Relaxed structures: Ca2Cd3Cu2

Biaxial strain was applied to Ca2Cd3Cu2 in the (001) plane. Positive strain is tensile. Indices refer to the conventional cell of the ordered crystal (C2/m). The atoms and the rest of the lattice relaxed, so that the only stress is the imposed one.

Ca2Cd3Cu2 (C2/m), relaxed in PBEsol (VASP):
{"group": "C2/m", "cell": {"a": 10.103, "b": 4.325, "c": 7.393, "beta": 114.21}, "sites": [["Ca", "4i", 0.1406, 0.5, 0.7756], ["Cd", "2a", 0, 0, 0], ["Cd", "4i", 0.1325, 0, 0.4401], ["Cu", "4i", 0.1379, 0.5, 0.1981]]}

Ca2Cd3Cu2 (C2/m), -1.6% biaxial strain in the (001) plane, relaxed in r2SCAN (VASP):
{"group": "C2/m", "cell": {"a": 10.087, "b": 4.289, "c": 7.56, "beta": 113.74}, "sites": [["Ca", "4i", 0.1398, 0.5, 0.7758], ["Cd", "2a", 0, 0, 0], ["Cd", "4i", 0.1325, 0, 0.4395], ["Cu", "4i", 0.1403, 0.5, 0.1999]]}

Ca2Cd3Cu2 (C2/m), -1.6% biaxial strain in the (001) plane, relaxed in PBEsol (VASP):
{"group": "C2/m", "cell": {"a": 9.941, "b": 4.257, "c": 7.465, "beta": 113.45}, "sites": [["Ca", "4i", 0.1397, 0.5, 0.7761], ["Cd", "2a", 0, 0, 0], ["Cd", "4i", 0.1314, 0, 0.4395], ["Cu", "4i", 0.1414, 0.5, 0.2003]]}

Ca2Cd3Cu2 (C2/m), -0.8% biaxial strain in the (001) plane, relaxed in r2SCAN (VASP):
{"group": "C2/m", "cell": {"a": 10.169, "b": 4.324, "c": 7.523, "beta": 114.14}, "sites": [["Ca", "4i", 0.14, 0.5, 0.7754], ["Cd", "2a", 0, 0, 0], ["Cd", "4i", 0.1332, 0, 0.4397], ["Cu", "4i", 0.1388, 0.5, 0.1987]]}

Ca2Cd3Cu2 (C2/m), -0.8% biaxial strain in the (001) plane, relaxed in PBEsol (VASP):
{"group": "C2/m", "cell": {"a": 10.022, "b": 4.291, "c": 7.428, "beta": 113.86}, "sites": [["Ca", "4i", 0.1401, 0.5, 0.7758], ["Cd", "2a", 0, 0, 0], ["Cd", "4i", 0.132, 0, 0.4397], ["Cu", "4i", 0.1397, 0.5, 0.199]]}

Ca2Cd3Cu2 (C2/m), +0.8% biaxial strain in the (001) plane, relaxed in r2SCAN (VASP):
{"group": "C2/m", "cell": {"a": 10.333, "b": 4.394, "c": 7.448, "beta": 114.83}, "sites": [["Ca", "4i", 0.1406, 0.5, 0.7751], ["Cd", "2a", 0, 0, 0], ["Cd", "4i", 0.1347, 0, 0.4406], ["Cu", "4i", 0.1356, 0.5, 0.1961]]}

Ca2Cd3Cu2 (C2/m), +0.8% biaxial strain in the (001) plane, relaxed in PBEsol (VASP):
{"group": "C2/m", "cell": {"a": 10.184, "b": 4.361, "c": 7.355, "beta": 114.58}, "sites": [["Ca", "4i", 0.141, 0.5, 0.7753], ["Cd", "2a", 0, 0, 0], ["Cd", "4i", 0.1332, 0, 0.4407], ["Cu", "4i", 0.136, 0.5, 0.1967]]}

Ca2Cd3Cu2 (C2/m), +1.6% biaxial strain in the (001) plane, relaxed in r2SCAN (VASP):
{"group": "C2/m", "cell": {"a": 10.415, "b": 4.428, "c": 7.411, "beta": 115.16}, "sites": [["Ca", "4i", 0.1409, 0.5, 0.775], ["Cd", "2a", 0, 0, 0], ["Cd", "4i", 0.1355, 0, 0.4412], ["Cu", "4i", 0.1338, 0.5, 0.195]]}

Ca2Cd3Cu2 (C2/m), +1.6% biaxial strain in the (001) plane, relaxed in PBEsol (VASP):
{"group": "C2/m", "cell": {"a": 10.265, "b": 4.395, "c": 7.319, "beta": 114.93}, "sites": [["Ca", "4i", 0.1413, 0.5, 0.7751], ["Cd", "2a", 0, 0, 0], ["Cd", "4i", 0.134, 0, 0.4414], ["Cu", "4i", 0.1342, 0.5, 0.1953]]}

Ca2Cd3Cu2 (C2/m), +1.6% biaxial strain in the (001) plane, other dimensions held, relaxed in r2SCAN (VASP):
{"group": "C2/m", "cell": {"a": 10.415, "b": 4.428, "c": 7.507, "beta": 114.84}, "sites": [["Ca", "4i", 0.1405, 0.5, 0.7751], ["Cd", "2a", 0, 0, 0], ["Cd", "4i", 0.1356, 0, 0.4402], ["Cu", "4i", 0.1352, 0.5, 0.1959]]}

Ca2Cd3Cu2 (C2/m), +1.6% biaxial strain in the (001) plane, other dimensions held, relaxed in PBEsol (VASP):
{"group": "C2/m", "cell": {"a": 10.265, "b": 4.395, "c": 7.412, "beta": 114.55}, "sites": [["Ca", "4i", 0.1409, 0.5, 0.7753], ["Cd", "2a", 0, 0, 0], ["Cd", "4i", 0.1341, 0, 0.4404], ["Cu", "4i", 0.1356, 0.5, 0.1964]]}
